Relaxed structures: PbTiO3

Hydrostatic pressure was applied to PbTiO3. The atoms and the lattice relaxed at each pressure.

PbTiO3 (Pm-3m), at 3 GPa, relaxed in PBE (VASP):
{"group": "Pm-3m", "cell": {"a": 3.947}, "sites": [["O", "3c", 0, 0.5, 0.5], ["Pb", "1a", 0, 0, 0], ["Ti", "1b", 0.5, 0.5, 0.5]]}

PbTiO3 (Pm-3m), at 6 GPa, relaxed in PBE (VASP):
{"group": "Pm-3m", "cell": {"a": 3.926}, "sites": [["O", "3c", 0, 0.5, 0.5], ["Pb", "1a", 0, 0, 0], ["Ti", "1b", 0.5, 0.5, 0.5]]}

PbTiO3 (Pm-3m), at 12 GPa, relaxed in PBE (VASP):
{"group": "Pm-3m", "cell": {"a": 3.889}, "sites": [["O", "3c", 0, 0.5, 0.5], ["Pb", "1a", 0, 0, 0], ["Ti", "1b", 0.5, 0.5, 0.5]]}
